Relaxed structures: Co2Cu5

In Co2Cu5, a fraction x of the Co atoms was replaced by Ni. Every composition used one cell of 14 atoms with 4 of these sites, and the atoms and the lattice relaxed.

Co2Cu5 (Immm), spin-polarized, relaxed in PBEsol:
{"group": "Immm", "cell": {"a": 2.451, "b": 3.609, "c": 17.508}, "sites": [["Co", "4i", 0, 0, 0.1428], ["Cu", "2a", 0, 0, 0], ["Cu", "4i", 0, 0, 0.286], ["Cu", "4i", 0, 0, 0.4275]]}

Co3NiCu10 (C2), spin-polarized, relaxed in r2SCAN:
{"group": "C2", "cell": {"a": 4.389, "b": 17.653, "c": 4.388, "beta": 110.21}, "sites": [["Co", "2a", 0, 0.1425, 0], ["Co", "2a", 0, 0.857, 0], ["Co", "2b", 0, 0.3574, 0.5], ["Cu", "2a", 0, 0.2857, 0], ["Cu", "2a", 0, 0.4287, 0], ["Cu", "2a", 0, 0.5724, 0], ["Cu", "2a", 0, 0.7138, 0], ["Cu", "2a", 0, 0.9998, 0], ["Cu", "2b", 0, 0.0721, 0.5], ["Cu", "2b", 0, 0.214, 0.5], ["Cu", "2b", 0, 0.5008, 0.5], ["Cu", "2b", 0, 0.7849, 0.5], ["Cu", "2b", 0, 0.9282, 0.5], ["Ni", "2b", 0, 0.6428, 0.5]]}

CoNiCu5 (C2/c), spin-polarized, relaxed in r2SCAN (doubtful):
{"group": "C2/c", "cell": {"a": 4.368, "b": 17.646, "c": 4.37, "beta": 109.82}, "sites": [["Co", "4e", 0, 0.3927, 0.75], ["Cu", "4e", 0, 0.0353, 0.25], ["Cu", "4e", 0, 0.1777, 0.25], ["Cu", "4e", 0, 0.2491, 0.75], ["Cu", "4e", 0, 0.3219, 0.25], ["Cu", "4e", 0, 0.4637, 0.25], ["Ni", "4e", 0, 0.1072, 0.75]]}

CoNi3Cu10 (C2), spin-polarized, relaxed in r2SCAN:
{"group": "C2", "cell": {"a": 4.352, "b": 17.573, "c": 4.353, "beta": 109.64}, "sites": [["Co", "2b", 0, 0.3569, 0.5], ["Cu", "2a", 0, 0.0003, 0], ["Cu", "2a", 0, 0.2851, 0], ["Cu", "2a", 0, 0.4282, 0], ["Cu", "2a", 0, 0.5731, 0], ["Cu", "2a", 0, 0.7138, 0], ["Cu", "2b", 0, 0.0727, 0.5], ["Cu", "2b", 0, 0.2128, 0.5], ["Cu", "2b", 0, 0.5012, 0.5], ["Cu", "2b", 0, 0.7852, 0.5], ["Cu", "2b", 0, 0.9282, 0.5], ["Ni", "2a", 0, 0.1426, 0], ["Ni", "2a", 0, 0.857, 0], ["Ni", "2b", 0, 0.6429, 0.5]]}

Ni2Cu5 (Immm), relaxed in PBEsol:
{"group": "Immm", "cell": {"a": 2.496, "b": 3.528, "c": 17.456}, "sites": [["Cu", "2a", 0, 0, 0], ["Cu", "4i", 0, 0, 0.2861], ["Cu", "4i", 0, 0, 0.4274], ["Ni", "4i", 0, 0, 0.143]]}

Ni2Cu5 (Immm), relaxed in r2SCAN:
{"group": "Immm", "cell": {"a": 2.504, "b": 3.54, "c": 17.507}, "sites": [["Cu", "2b", 0, 0.5, 0.5], ["Cu", "4j", 0, 0.5, 0.0726], ["Cu", "4j", 0, 0.5, 0.2139], ["Ni", "4j", 0, 0.5, 0.357]]}
